Relaxed structures: In4Ga3Sb7

In In4Ga3Sb7, one In atom in 8 (site 1 of 4) was replaced by Al or Ti. All runs used one cell of 28 atoms, in which the atoms and the lattice relaxed.

In4Ga3Sb7 (Imm2), relaxed in r2SCAN:
{"group": "Imm2", "cell": {"a": 4.507, "b": 4.507, "c": 44.696}, "sites": [["Ga", "2a", 0, 0, 0.1402], ["Ga", "2a", 0, 0, 0.4325], ["Ga", "2a", 0, 0, 0.9987], ["In", "2a", 0, 0, 0.2864], ["In", "2a", 0, 0, 0.5695], ["In", "2a", 0, 0, 0.7111], ["In", "2a", 0, 0, 0.8617], ["Sb", "2b", 0, 0.5, 0.0316], ["Sb", "2b", 0, 0.5, 0.1732], ["Sb", "2b", 0, 0.5, 0.324], ["Sb", "2b", 0, 0.5, 0.4656], ["Sb", "2b", 0, 0.5, 0.6073], ["Sb", "2b", 0, 0.5, 0.7487], ["Sb", "2b", 0, 0.5, 0.8995]]}

In4Ga3Sb7 (Imm2), relaxed in PBEsol:
{"group": "Imm2", "cell": {"a": 4.49, "b": 4.49, "c": 44.431}, "sites": [["Ga", "2a", 0, 0, 0.1402], ["Ga", "2a", 0, 0, 0.4324], ["Ga", "2a", 0, 0, 0.9987], ["In", "2a", 0, 0, 0.2864], ["In", "2a", 0, 0, 0.5695], ["In", "2a", 0, 0, 0.7111], ["In", "2a", 0, 0, 0.8616], ["Sb", "2b", 0, 0.5, 0.0317], ["Sb", "2b", 0, 0.5, 0.1732], ["Sb", "2b", 0, 0.5, 0.324], ["Sb", "2b", 0, 0.5, 0.4656], ["Sb", "2b", 0, 0.5, 0.6073], ["Sb", "2b", 0, 0.5, 0.7487], ["Sb", "2b", 0, 0.5, 0.8995]]}

In4Ga3Sb7 (Imm2), relaxed in HSE06:
{"group": "Imm2", "cell": {"a": 4.5, "b": 4.5, "c": 44.747}, "sites": [["Ga", "2a", 0, 0, 0.1404], ["Ga", "2a", 0, 0, 0.4323], ["Ga", "2a", 0, 0, 0.9988], ["In", "2a", 0, 0, 0.2863], ["In", "2a", 0, 0, 0.5696], ["In", "2a", 0, 0, 0.7112], ["In", "2a", 0, 0, 0.8615], ["Sb", "2b", 0, 0.5, 0.0318], ["Sb", "2b", 0, 0.5, 0.1734], ["Sb", "2b", 0, 0.5, 0.3239], ["Sb", "2b", 0, 0.5, 0.4655], ["Sb", "2b", 0, 0.5, 0.6073], ["Sb", "2b", 0, 0.5, 0.7488], ["Sb", "2b", 0, 0.5, 0.8992]]}

In4Ga3Sb7 (Imm2), relaxed in HISS:
{"group": "Imm2", "cell": {"a": 4.468, "b": 4.468, "c": 44.466}, "sites": [["Ga", "2a", 0, 0, 0.1404], ["Ga", "2a", 0, 0, 0.4323], ["Ga", "2a", 0, 0, 0.9988], ["In", "2a", 0, 0, 0.2863], ["In", "2a", 0, 0, 0.5695], ["In", "2a", 0, 0, 0.7112], ["In", "2a", 0, 0, 0.8615], ["Sb", "2b", 0, 0.5, 0.0318], ["Sb", "2b", 0, 0.5, 0.1734], ["Sb", "2b", 0, 0.5, 0.3239], ["Sb", "2b", 0, 0.5, 0.4655], ["Sb", "2b", 0, 0.5, 0.6073], ["Sb", "2b", 0, 0.5, 0.7488], ["Sb", "2b", 0, 0.5, 0.8993]]}

Al substituting for In (site 1 of 4) in In4Ga3Sb7 (Imm2), 1 in 8, relaxed in r2SCAN:
28
Lattice="4.488 4.488 0 4.4881 -4.4881 0 2.244 2.244 -22.2378" pbc="T T T"
Sb 6.714 0 -20.765
Sb 6.75 4.487 -20.765
Ga 4.488 0 -19.261
Ga 4.488 4.488 -19.296
Sb 8.978 2.236 -17.801
Sb 4.486 2.252 -17.801
In 2.244 2.244 -16.097
In 6.732 2.244 -16.106
Sb 6.729 0.004 -14.413
Sb 6.735 4.484 -14.413
In 4.488 0 -12.719
In 4.488 4.488 -12.726
Sb 4.504 -2.246 -11.032
Sb 4.472 2.246 -11.032
In 6.732 2.244 -9.373
In 2.244 2.244 -9.315
Sb 2.244 -0.025 -7.645
Sb 6.732 0.025 -7.645
Ga 4.488 0 -6.166
Ga 4.488 4.488 -6.167
Sb 4.571 -2.244 -4.68
Sb 4.405 2.244 -4.68
Al 2.244 2.244 -3.087
In 6.732 2.244 -3.09
Sb 6.732 -0.081 -1.496
Sb 2.244 0.08 -1.496
Ga 4.488 0 -0.013
Ga 4.488 4.488 -0.012

Al substituting for In (site 1 of 4) in In4Ga3Sb7 (Imm2), 1 in 8, relaxed in PBEsol:
28
Lattice="4.4711 4.4733 0 4.4713 -4.4735 0 2.2356 2.2367 -22.1152" pbc="T T T"
Sb 6.688 0.001 -20.649
Sb 6.725 4.473 -20.649
Ga 4.471 0 -19.151
Ga 4.471 4.473 -19.188
Sb 4.468 2.245 -17.701
Sb 8.945 2.228 -17.701
In 2.236 2.237 -16.006
In 6.707 2.237 -16.016
Sb 6.703 0.004 -14.333
Sb 6.71 4.469 -14.333
In 4.471 4.473 -12.656
In 4.471 0 -12.647
Sb 4.488 -2.239 -10.973
Sb 4.454 2.239 -10.973
In 2.236 2.237 -9.262
In 6.707 2.237 -9.324
Sb 2.236 -0.026 -7.606
Sb 6.706 0.026 -7.606
Ga 4.471 0 -6.134
Ga 4.471 4.473 -6.135
Sb 4.551 -2.237 -4.659
Sb 4.391 2.237 -4.659
Al 2.236 2.237 -3.07
In 6.707 2.237 -3.073
Sb 6.707 -0.078 -1.486
Sb 2.235 0.078 -1.486
Ga 4.471 0 -0.012
Ga 4.471 4.473 -0.01

Al substituting for In (site 1 of 4) in In4Ga3Sb7 (Imm2), 1 in 8, relaxed in HSE06:
28
Lattice="4.4823 4.4821 0 4.4823 -4.4821 0 2.2412 2.241 -22.2681" pbc="T T T"
Sb 6.705 0 -20.789
Sb 6.741 4.482 -20.789
Ga 4.482 0 -19.279
Ga 4.482 4.482 -19.314
Sb 4.48 2.249 -17.812
Sb 8.967 2.233 -17.812
In 2.241 2.241 -16.111
In 6.723 2.241 -16.119
Sb 6.721 0.004 -14.427
Sb 6.726 4.478 -14.427
In 4.482 0 -12.736
In 4.482 4.482 -12.742
Sb 4.497 -2.243 -11.05
Sb 4.468 2.243 -11.05
In 6.723 2.241 -9.39
In 2.241 2.241 -9.336
Sb 2.241 -0.024 -7.667
Sb 6.723 0.024 -7.667
Ga 4.482 0 -6.181
Ga 4.482 4.482 -6.182
Sb 4.563 -2.241 -4.69
Sb 4.401 2.241 -4.69
Al 2.241 2.241 -3.096
In 6.723 2.241 -3.098
Sb 6.724 -0.08 -1.503
Sb 2.241 0.08 -1.503
Ga 4.482 0 -0.014
Ga 4.482 4.482 -0.013

Al substituting for In (site 1 of 4) in In4Ga3Sb7 (Imm2), 1 in 8, relaxed in HISS:
28
Lattice="4.451 4.4509 0 4.4511 -4.451 0 2.2255 2.2254 -22.122" pbc="T T T"
Sb 6.659 0.001 -20.649
Sb 6.694 4.45 -20.649
Ga 4.451 0 -19.151
Ga 4.451 4.451 -19.184
Sb 4.448 2.233 -17.694
Sb 8.905 2.218 -17.694
In 2.225 2.225 -16.002
In 6.677 2.225 -16.015
Sb 6.673 0.005 -14.333
Sb 6.68 4.445 -14.333
In 4.451 0 -12.652
In 4.451 4.451 -12.66
Sb 4.468 -2.228 -10.98
Sb 4.434 2.228 -10.98
In 2.225 2.225 -9.274
In 6.677 2.225 -9.334
Sb 2.226 -0.025 -7.619
Sb 6.676 0.025 -7.619
Ga 4.451 0 -6.144
Ga 4.451 4.451 -6.145
Sb 4.528 -2.226 -4.664
Sb 4.374 2.226 -4.664
Al 2.225 2.225 -3.074
In 6.677 2.225 -3.078
Sb 6.677 -0.075 -1.488
Sb 2.225 0.075 -1.488
Ga 4.451 0 -0.01
Ga 4.451 4.451 -0.008

Ti substituting for In (site 1 of 4) in In4Ga3Sb7 (Imm2), 1 in 8, spin-polarized, relaxed in r2SCAN:
28
Lattice="4.4822 4.4809 0 4.4822 -4.4808 0 2.2411 2.2404 -22.454" pbc="T T T"
Ga 2.241 2.24 -22.401
Ga 6.723 2.24 -22.401
Sb 6.72 0 -20.911
Sb 6.726 4.481 -20.911
Ga 4.482 0 -19.422
Ga 4.482 4.481 -19.429
Sb 4.481 2.243 -17.946
Sb 8.965 2.238 -17.946
In 2.241 2.24 -16.243
In 6.723 2.24 -16.246
Sb 6.722 0.001 -14.553
Sb 6.725 4.479 -14.553
In 4.482 0 -12.859
In 4.482 4.481 -12.863
Sb 4.486 -2.241 -11.167
Sb 4.478 2.241 -11.167
In 2.241 2.24 -9.471
In 6.723 2.24 -9.482
Sb 2.241 -0.005 -7.775
Sb 6.723 0.005 -7.775
Ga 4.482 0 -6.293
Ga 4.482 4.481 -6.294
Sb 4.555 -2.241 -4.793
Sb 4.409 2.241 -4.793
Ti 2.241 2.24 -3.12
In 6.723 2.24 -3.117
Sb 6.723 -0.072 -1.44
Sb 2.241 0.072 -1.44

Ti substituting for In (site 1 of 4) in In4Ga3Sb7 (Imm2), 1 in 8, spin-polarized, relaxed in PBEsol:
28
Lattice="4.4695 4.468 0 4.4694 -4.4678 0 2.2348 2.234 -22.2678" pbc="T T T"
Ga 2.235 2.234 -22.231
Ga 6.704 2.234 -22.232
Sb 6.698 0.001 -20.754
Sb 6.711 4.468 -20.754
Ga 4.469 0 -19.266
Ga 4.47 4.468 -19.279
Sb 4.468 2.238 -17.802
Sb 8.941 2.23 -17.802
In 2.235 2.234 -16.108
In 6.704 2.234 -16.114
Sb 6.702 0.003 -14.43
Sb 6.707 4.465 -14.43
In 4.47 4.468 -12.753
In 4.469 0 -12.747
Sb 4.477 -2.236 -11.066
Sb 4.462 2.236 -11.066
In 2.235 2.234 -9.377
In 6.704 2.234 -9.4
Sb 2.235 -0.01 -7.696
Sb 6.704 0.01 -7.696
Ga 4.469 0 -6.227
Ga 4.47 4.468 -6.228
Sb 4.57 -2.234 -4.725
Sb 4.368 2.234 -4.725
Ti 2.235 2.234 -3.092
In 6.704 2.234 -3.095
Sb 6.704 -0.098 -1.461
Sb 2.235 0.099 -1.461

Ti substituting for In (site 1 of 4) in In4Ga3Sb7 (Imm2), 1 in 8, spin-polarized, relaxed in HSE06 (doubtful: the k-mesh, or the interpolation on it, may be too coarse):
28
Lattice="4.4755 4.4757 0 4.4754 -4.4756 0 2.2378 2.2379 -22.5205" pbc="T T T"
Ga 2.238 2.238 -22.452
Ga 6.713 2.238 -22.452
Sb 6.713 0 -20.957
Sb 6.713 4.476 -20.957
Ga 4.475 0 -19.464
Ga 4.476 4.476 -19.467
Sb 4.476 2.238 -17.98
Sb 8.951 2.237 -17.98
In 2.238 2.238 -16.28
In 6.713 2.238 -16.28
Sb 6.713 0 -14.591
Sb 6.714 4.476 -14.591
In 4.475 0 -12.899
In 4.476 4.476 -12.9
Sb 4.476 -2.238 -11.208
Sb 4.475 2.238 -11.208
In 2.238 2.238 -9.518
In 6.713 2.238 -9.519
Sb 2.238 0 -7.822
Sb 6.713 0 -7.822
Ga 4.475 0 -6.334
Ga 4.476 4.476 -6.334
Sb 4.523 -2.238 -4.841
Sb 4.428 2.238 -4.841
Ti 2.238 2.238 -3.131
In 6.713 2.238 -3.132
Sb 2.238 0.047 -1.422
Sb 6.713 -0.047 -1.422

Ti substituting for In (site 1 of 4) in In4Ga3Sb7 (Imm2), 1 in 8, spin-polarized, relaxed in HISS (doubtful: the k-mesh, or the interpolation on it, may be too coarse):
28
Lattice="4.4454 4.4456 0 4.4455 -4.4457 0 2.2227 2.2228 -22.4004" pbc="T T T"
Ga 2.223 2.223 -22.321
Ga 6.668 2.223 -22.322
Sb 6.67 0 -20.837
Sb 6.667 4.445 -20.837
Ga 4.445 0 -19.356
Ga 4.445 4.446 -19.354
Sb 4.445 2.223 -17.879
Sb 8.891 2.223 -17.879
In 2.223 2.223 -16.189
In 6.668 2.223 -16.191
Sb 6.669 0 -14.512
Sb 6.668 4.445 -14.512
In 4.445 0 -12.833
In 4.445 4.446 -12.831
Sb 4.447 -2.222 -11.153
Sb 4.444 2.222 -11.153
In 2.223 2.223 -9.473
In 6.668 2.223 -9.476
Sb 2.223 0 -7.79
Sb 6.668 0 -7.79
Ga 4.445 0 -6.313
Ga 4.445 4.446 -6.312
Sb 4.478 -2.223 -4.832
Sb 4.413 2.223 -4.832
Ti 2.223 2.223 -3.116
In 6.668 2.223 -3.116
Sb 2.223 0.032 -1.4
Sb 6.668 -0.033 -1.4
